Ca2BiNbO6 (C2/m)

Ca2BiNbO6 was modelled from Ba2BiNbO6 (C2/m) by replacing Ba by Ca.

How was it computed?
The geometry is from HSE06 (VASP, 520 eV cutoff) under symmetry constraints. Values from r2SCAN (VASP) and the machine-learned potential MACE-MPA-0 follow a separate relaxation.

Computing times, on virtual CPUs of a shared Intel Xeon server
Method | k-points | One run
HSE06 (VASP) | 3×3×3 | 8.2 min on 16 CPUs
r2SCAN (VASP) | 5×5×5 | 3.7 min on 2 CPUs
HLE17 (VASP) | 5×5×5 | 27 min on 1 CPU
TPSSh (VASP) | 3×3×3 | 5.5 min on 16 CPUs
MACE-MPA-0 | n/a | under 1 s on 1 CPU
One run is the wall time to compute the 10-atom cell from scratch, at fixed geometry with those k-points, plus any analysis of its bands, orbitals and charges, which differs between methods. Semilocal runs correct the energies, forces and stresses of HSE06 (VASP) for a coarse k-mesh, and a single run's time leaves them out.

A machine-learned potential finds that this structure, once disturbed, distorts and gains at least 11 meV per atom. Spin-orbit coupling is left out of the properties listed below, though the crystal holds Bi. The HSE06 k-mesh is coarse, which can put its gap about 0.05 eV off.

What does the calculation predict?
Property | Method and value
Band gap (eV) | HSE06 gives 2.93, r2SCAN gives 2.21
Formation energy (eV/atom) | HSE06 gives −2.532, r2SCAN gives −2.704, MACE-MPA-0 gives −2.573
Volume per atom (Å³) | HSE06 gives 13.87, r2SCAN gives 13.96, MACE-MPA-0 gives 14.44
Bulk modulus (GPa) | MACE-MPA-0 gives 128

In HSE06 the gap is indirect.

What is known of its stability?
At 0 K, PBEsol in the program VASP finds it unstable, with imaginary vibration at the zone centre (down to 78i cm⁻¹).

Where are the atoms?
The crystal is monoclinic (C2/m). Its primitive cell in JSON:
{"lattice_angstrom": [[4.9417, -2.925, 0.0781], [4.9417, 2.925, 0.0781], [-3.2557, 0.0, 4.7448]], "species": ["O", "O", "O", "O", "O", "O", "Nb", "Ca", "Ca", "Bi"], "fractional": [[0.2792, 0.2792, 0.1461], [0.7208, 0.7208, 0.8539], [0.811, 0.3395, 0.3493], [0.189, 0.6605, 0.6507], [0.6605, 0.189, 0.6507], [0.3395, 0.811, 0.3493], [0.5, 0.5, 0.5], [0.2471, 0.2471, 0.7135], [0.7529, 0.7529, 0.2865], [0.0, 0.0, 0.0]]}